Relaxed structures: Rb2PdI6

A uniaxial stress strained Rb2PdI6 along [111]. Positive strain is tensile. The atoms and the rest of the lattice relaxed, so that the only stress is the imposed one.

Rb2PdI6 (Fm-3m), relaxed in PBEsol:
{"group": "Fm-3m", "cell": {"a": 11.043}, "sites": [["I", "24e", 0, 0, 0.2427], ["Pd", "4a", 0, 0, 0], ["Rb", "8c", 0.25, 0.25, 0.25]]}

Rb2PdI6 (Fm-3m), -1.5% uniaxial strain along [111], relaxed in PBEsol:
{"group": "R-3m", "cell": {"a": 7.843, "c": 18.84}, "sites": [["I", "18h", 0.0105, 0.5052, 0.7483], ["Pd", "3a", 0, 0, 0], ["Rb", "6c", 0, 0, 0.2507]]}

Rb2PdI6 (Fm-3m), +1.5% uniaxial strain along [111], relaxed in PBEsol:
{"group": "R-3m", "cell": {"a": 7.78, "c": 19.413}, "sites": [["I", "18h", 0.0093, 0.5046, 0.7468], ["Pd", "3a", 0, 0, 0], ["Rb", "6c", 0, 0, 0.2494]]}

Rb2PdI6 (Fm-3m), +3% uniaxial strain along [111], relaxed in PBEsol:
{"group": "R-3m", "cell": {"a": 7.755, "c": 19.7}, "sites": [["I", "18h", 0.0088, 0.5044, 0.746], ["Pd", "3a", 0, 0, 0], ["Rb", "6c", 0, 0, 0.2488]]}

Rb2PdI6 (Fm-3m), +3% uniaxial strain along [111], other dimensions held, relaxed in PBEsol:
{"group": "R-3m", "cell": {"a": 7.808, "c": 19.7}, "sites": [["I", "18h", 0.0104, 0.5052, 0.7459], ["Pd", "3a", 0, 0, 0], ["Rb", "6c", 0, 0, 0.249]]}
